Relaxed structures: Hf5Zr3C8

One point defect at a time was put into Hf5Zr3C8: C vacancy (site 8 of 8); Zr vacancy (site 2 of 3). The perfect cell has 48 atoms. Its lattice was held, and the atoms relaxed.

Hf5Zr3C8 (P3m1), relaxed in r2SCAN:
{"group": "P3m1", "cell": {"a": 3.333, "c": 21.069}, "sites": [["C", "1c", "2/3", "1/3", 0.121], ["C", "1c", "2/3", "1/3", 0.2491], ["C", "1c", "2/3", "1/3", 0.3772], ["C", "1c", "2/3", "1/3", 0.5002], ["C", "1c", "2/3", "1/3", 0.6283], ["C", "1c", "2/3", "1/3", 0.7515], ["C", "1c", "2/3", "1/3", 0.8747], ["C", "1c", "2/3", "1/3", 0.9979], ["Hf", "1a", 0, 0, 0.0604], ["Hf", "1a", 0, 0, 0.8129], ["Hf", "1b", "1/3", "2/3", 0.4384], ["Hf", "1b", "1/3", "2/3", 0.6892], ["Hf", "1b", "1/3", "2/3", 0.9365], ["Zr", "1a", 0, 0, 0.3127], ["Zr", "1a", 0, 0, 0.564], ["Zr", "1b", "1/3", "2/3", 0.1859]]}

Hf5Zr3C8 (P3m1), relaxed in PBEsol:
{"group": "P3m1", "cell": {"a": 3.322, "c": 20.725}, "sites": [["C", "1c", "2/3", "1/3", 0.0017], ["C", "1c", "2/3", "1/3", 0.1252], ["C", "1c", "2/3", "1/3", 0.2488], ["C", "1c", "2/3", "1/3", 0.3722], ["C", "1c", "2/3", "1/3", 0.5], ["C", "1c", "2/3", "1/3", 0.623], ["C", "1c", "2/3", "1/3", 0.7507], ["C", "1c", "2/3", "1/3", 0.8784], ["Hf", "1a", 0, 0, 0.1871], ["Hf", "1a", 0, 0, 0.9394], ["Hf", "1b", "1/3", "2/3", 0.0634], ["Hf", "1b", "1/3", "2/3", 0.311], ["Hf", "1b", "1/3", "2/3", 0.5616], ["Zr", "1a", 0, 0, 0.4362], ["Zr", "1a", 0, 0, 0.6873], ["Zr", "1b", "1/3", "2/3", 0.814]]}

A neutral C vacancy (site 8 of 8) in Hf5Zr3C8 (P3m1), 48-atom cell, relaxed in r2SCAN:
{"group": "P31m", "cell": {"a": 5.773, "c": 21.069}, "sites": [["C", "1a", 0, 0, 0.1249], ["C", "1a", 0, 0, 0.2493], ["C", "1a", 0, 0, 0.3718], ["C", "1a", 0, 0, 0.4993], ["C", "1a", 0, 0, 0.6237], ["C", "1a", 0, 0, 0.7564], ["C", "1a", 0, 0, 0.9958], ["C", "2b", "1/3", "2/3", 0.0019], ["C", "2b", "1/3", "2/3", 0.125], ["C", "2b", "1/3", "2/3", 0.2484], ["C", "2b", "1/3", "2/3", 0.3718], ["C", "2b", "1/3", "2/3", 0.4999], ["C", "2b", "1/3", "2/3", 0.623], ["C", "2b", "1/3", "2/3", 0.7511], ["C", "2b", "1/3", "2/3", 0.8789], ["Hf", "3c", 0, 0.3301, 0.0645], ["Hf", "3c", 0, 0.3326, 0.5611], ["Hf", "3c", 0, 0.3333, 0.311], ["Hf", "3c", 0, 0.6609, 0.9419], ["Hf", "3c", 0, 0.6676, 0.1875], ["Zr", "3c", 0, 0.3391, 0.812], ["Zr", "3c", 0, 0.6668, 0.436], ["Zr", "3c", 0, 0.6688, 0.6862]]}

A neutral C vacancy (site 8 of 8) in Hf5Zr3C8 (P3m1), 48-atom cell, relaxed in PBEsol:
{"group": "P31m", "cell": {"a": 5.754, "c": 20.725}, "sites": [["C", "1a", 0, 0, 0.1257], ["C", "1a", 0, 0, 0.2498], ["C", "1a", 0, 0, 0.3719], ["C", "1a", 0, 0, 0.499], ["C", "1a", 0, 0, 0.6231], ["C", "1a", 0, 0, 0.7554], ["C", "1a", 0, 0, 0.9966], ["C", "2b", "1/3", "2/3", 0.0016], ["C", "2b", "1/3", "2/3", 0.1251], ["C", "2b", "1/3", "2/3", 0.2488], ["C", "2b", "1/3", "2/3", 0.3722], ["C", "2b", "1/3", "2/3", 0.4999], ["C", "2b", "1/3", "2/3", 0.623], ["C", "2b", "1/3", "2/3", 0.7508], ["C", "2b", "1/3", "2/3", 0.8784], ["Hf", "3c", 0, 0.3304, 0.0643], ["Hf", "3c", 0, 0.3328, 0.5611], ["Hf", "3c", 0, 0.3339, 0.3112], ["Hf", "3c", 0, 0.6619, 0.9415], ["Hf", "3c", 0, 0.6669, 0.1877], ["Zr", "3c", 0, 0.3384, 0.812], ["Zr", "3c", 0, 0.6665, 0.4361], ["Zr", "3c", 0, 0.6689, 0.6862]]}

A neutral Zr vacancy (site 2 of 3) in Hf5Zr3C8 (P3m1), 48-atom cell, relaxed in r2SCAN:
{"group": "P31m", "cell": {"a": 5.773, "c": 21.069}, "sites": [["C", "3c", 0, 0.3331, 0.3738], ["C", "3c", 0, 0.3332, 0.0006], ["C", "3c", 0, 0.3333, 0.1246], ["C", "3c", 0, 0.3333, 0.2489], ["C", "3c", 0, 0.3352, 0.8765], ["C", "3c", 0, 0.336, 0.5029], ["C", "3c", 0, 0.3418, 0.6225], ["C", "3c", 0, 0.3453, 0.7503], ["Hf", "1a", 0, 0, 0.1871], ["Hf", "1a", 0, 0, 0.9377], ["Hf", "2b", "1/3", "2/3", 0.1871], ["Hf", "2b", "1/3", "2/3", 0.9382], ["Hf", "3c", 0, 0.667, 0.3115], ["Hf", "3c", 0, 0.6671, 0.0629], ["Hf", "3c", 0, 0.6751, 0.5647], ["Zr", "1a", 0, 0, 0.4379], ["Zr", "2b", "1/3", "2/3", 0.4374], ["Zr", "2b", "1/3", "2/3", 0.6872], ["Zr", "3c", 0, 0.6743, 0.8109]]}

A neutral Zr vacancy (site 2 of 3) in Hf5Zr3C8 (P3m1), 48-atom cell, relaxed in PBEsol:
{"group": "P31m", "cell": {"a": 5.754, "c": 20.725}, "sites": [["C", "3c", 0, 0.3333, 0.3736], ["C", "3c", 0, 0.3333, 0.0006], ["C", "3c", 0, 0.3333, 0.1247], ["C", "3c", 0, 0.3333, 0.2488], ["C", "3c", 0, 0.3351, 0.8758], ["C", "3c", 0, 0.3358, 0.5031], ["C", "3c", 0, 0.3386, 0.6243], ["C", "3c", 0, 0.3409, 0.749], ["Hf", "1a", 0, 0, 0.187], ["Hf", "1a", 0, 0, 0.9376], ["Hf", "2b", "1/3", "2/3", 0.187], ["Hf", "2b", "1/3", "2/3", 0.9381], ["Hf", "3c", 0, 0.6668, 0.3115], ["Hf", "3c", 0, 0.6669, 0.0627], ["Hf", "3c", 0, 0.6747, 0.5648], ["Zr", "1a", 0, 0, 0.4381], ["Zr", "2b", "1/3", "2/3", 0.4376], ["Zr", "2b", "1/3", "2/3", 0.6872], ["Zr", "3c", 0, 0.6736, 0.8111]]}
